Relaxed structures: ZrCoH3

The amount of Ni in ZrCoH3 was varied, by putting it in place of one Co atom in cells of 40 and 20 atoms. In each cell the atoms and the lattice relaxed.

Ni substituting for Co in ZrCoH3 (Cmcm), 12.5% Ni, spin-polarized, relaxed in PBEsol (VASP):
40
Lattice="1.7533 -5.1493 4.2319 1.7533 5.1493 4.2319 -7.0119 0 -0.0004" pbc="T T T"
Co -3.502 0.738 1.057
Co -0.004 0.74 1.07
H -5.263 0.757 1.059
H -1.75 0.753 1.055
H -3.507 -1.916 2.088
H 0 -1.914 2.098
H -3.507 1.913 2.136
H 0.002 1.926 2.141
Zr -3.498 -3.758 3.169
Zr -0.007 -3.758 3.178
H -5.259 -0.752 3.173
H -1.753 -0.764 3.174
Co -3.506 -0.746 3.171
Co 0.001 -0.746 3.176
Zr -5.259 1.404 3.173
Zr -1.753 1.385 3.174
H -5.256 -3.235 4.215
H -1.756 -3.229 4.215
H -3.506 -1.914 4.249
H -3.507 1.926 4.207
H 0.002 1.913 4.212
H 0.001 -1.916 4.259
H -1.753 3.23 4.257
H 1.753 3.211 4.258
Zr -1.756 -1.394 5.292
Zr 1.756 -1.386 5.291
Co -3.501 0.74 5.277
Co -0.003 0.738 5.29
H -1.756 0.753 5.292
H 1.757 0.757 5.288
Zr -3.508 3.763 5.289
Zr 0.003 3.756 5.287
H -3.505 -1.938 6.322
H 0.001 -1.92 6.322
H -3.508 1.914 6.364
H 0.004 1.921 6.364
H -1.687 -0.754 7.406
H 1.688 -0.754 7.405
Ni -3.505 -0.701 7.405
Co 0 -0.742 7.406

Ni substituting for Co in ZrCoH3 (Cmcm), 25% Ni, spin-polarized, relaxed in PBEsol (VASP):
20
Lattice="1.7539 -5.153 0 3.5073 -0.0002 4.2376 -3.5073 0.0002 4.2376" pbc="T T T"
Co 1.754 -4.41 1.064
H 1.754 -3.224 2.138
H 0 -1.923 2.092
Zr 0.009 -3.765 3.178
Zr 3.5 -3.746 3.178
H -1.692 -0.76 3.178
Co -0.002 -0.75 3.178
H 1.69 -0.747 3.178
H -1.753 -3.234 4.217
H 1.754 -3.224 4.219
H 0 -1.923 4.264
H 3.508 -1.936 4.265
H 0.001 -4.402 5.305
Co 1.754 -4.41 5.292
H 3.508 -4.403 5.289
Zr -1.753 -1.395 5.301
Zr 1.754 -1.395 5.293
H 0.001 -1.935 6.329
H 1.754 -3.234 6.377
Ni 0 -0.713 7.416
